Relaxed structures: BaRuNiAs2

One point defect at a time was put into BaRuNiAs2: Ru vacancy; Ba vacancy. The perfect cell has 25 atoms. Its lattice was held, and the atoms relaxed.

BaRuNiAs2 (I-4m2), relaxed in PBEsol (VASP):
{"group": "I-4m2", "cell": {"a": 3.92, "c": 12.948}, "sites": [["As", "4e", 0, 0, 0.3554], ["Ba", "2a", 0, 0, 0], ["Ni", "2c", 0, 0.5, 0.25], ["Ru", "2d", 0, 0.5, 0.75]]}

BaRuNiAs2 (I-4m2), relaxed in rev-vdW-DF2 (CP2K):
{"group": "I-4m2", "cell": {"a": 3.999, "c": 13.098}, "sites": [["As", "4e", 0, 0, 0.3553], ["Ba", "2a", 0, 0, 0], ["Ni", "2c", 0, 0.5, 0.25], ["Ru", "2d", 0, 0.5, 0.75]]}

A neutral Ru vacancy in BaRuNiAs2 (I-4m2), 25-atom cell, relaxed in r2SCAN (VASP):
{"group": "I-4", "cell": {"a": 8.856, "c": 13.136}, "sites": [["As", "4e", 0, 0, 0.3487], ["As", "8g", 0.0971, 0.3123, 0.1576], ["As", "8g", 0.098, 0.2978, 0.8532], ["Ba", "2a", 0, 0, 0], ["Ba", "8g", 0.0999, 0.2995, 0.4963], ["Ni", "2d", 0, 0.5, 0.75], ["Ni", "8g", 0.0986, 0.8049, 0.2477], ["Ru", "8g", 0.1062, 0.7978, 0.7512]]}

A neutral Ru vacancy in BaRuNiAs2 (I-4m2), 25-atom cell, relaxed in PBEsol (VASP):
{"group": "I-4", "cell": {"a": 8.765, "c": 12.948}, "sites": [["As", "4e", 0, 0, 0.3517], ["As", "8g", 0.0943, 0.3181, 0.1586], ["As", "8g", 0.0972, 0.299, 0.8562], ["Ba", "2a", 0, 0, 0], ["Ba", "8g", 0.1011, 0.2989, 0.4979], ["Ni", "2d", 0, 0.5, 0.75], ["Ni", "8g", 0.0995, 0.8066, 0.2474], ["Ru", "8g", 0.107, 0.7982, 0.7516]]}

A neutral Ru vacancy in BaRuNiAs2 (I-4m2), 25-atom cell, relaxed in rev-vdW-DF2 (CP2K):
{"group": "I-4", "cell": {"a": 8.942, "c": 13.098}, "sites": [["As", "4e", 0, 0, 0.3514], ["As", "8g", 0.0948, 0.3166, 0.1577], ["As", "8g", 0.0975, 0.2991, 0.8564], ["Ba", "2a", 0, 0, 0], ["Ba", "8g", 0.1016, 0.2985, 0.4983], ["Ni", "2d", 0, 0.5, 0.75], ["Ni", "8g", 0.0997, 0.806, 0.2475], ["Ru", "8g", 0.1069, 0.7982, 0.7519]]}

A neutral Ba vacancy in BaRuNiAs2 (I-4m2), 25-atom cell, relaxed in r2SCAN (VASP):
{"group": "I-4", "cell": {"a": 8.856, "c": 13.136}, "sites": [["As", "4e", 0, 0, 0.3577], ["As", "8g", 0.0995, 0.3002, 0.8505], ["As", "8g", 0.0995, 0.2986, 0.1495], ["Ba", "8g", 0.1217, 0.3085, 0.5006], ["Ni", "2d", 0, 0.5, 0.75], ["Ni", "8g", 0.0996, 0.8008, 0.2523], ["Ru", "2c", 0, 0.5, 0.25], ["Ru", "8g", 0.0989, 0.8017, 0.7482]]}

A neutral Ba vacancy in BaRuNiAs2 (I-4m2), 25-atom cell, relaxed in PBEsol (VASP):
{"group": "I-4", "cell": {"a": 8.765, "c": 12.948}, "sites": [["As", "4e", 0, 0, 0.3608], ["As", "8g", 0.0989, 0.2998, 0.8535], ["As", "8g", 0.0995, 0.2984, 0.1464], ["Ba", "8g", 0.1181, 0.308, 0.5009], ["Ni", "2d", 0, 0.5, 0.75], ["Ni", "8g", 0.0996, 0.8008, 0.2524], ["Ru", "2c", 0, 0.5, 0.25], ["Ru", "8g", 0.0992, 0.8019, 0.7479]]}

A neutral Ba vacancy in BaRuNiAs2 (I-4m2), 25-atom cell, relaxed in rev-vdW-DF2 (CP2K):
{"group": "I-4", "cell": {"a": 8.942, "c": 13.098}, "sites": [["As", "4e", 0, 0, 0.362], ["As", "8g", 0.0987, 0.2993, 0.8532], ["As", "8g", 0.0996, 0.2981, 0.1471], ["Ba", "8g", 0.1201, 0.3085, 0.5009], ["Ni", "2d", 0, 0.5, 0.75], ["Ni", "8g", 0.0992, 0.8015, 0.2525], ["Ru", "2c", 0, 0.5, 0.25], ["Ru", "8g", 0.099, 0.8018, 0.7472]]}
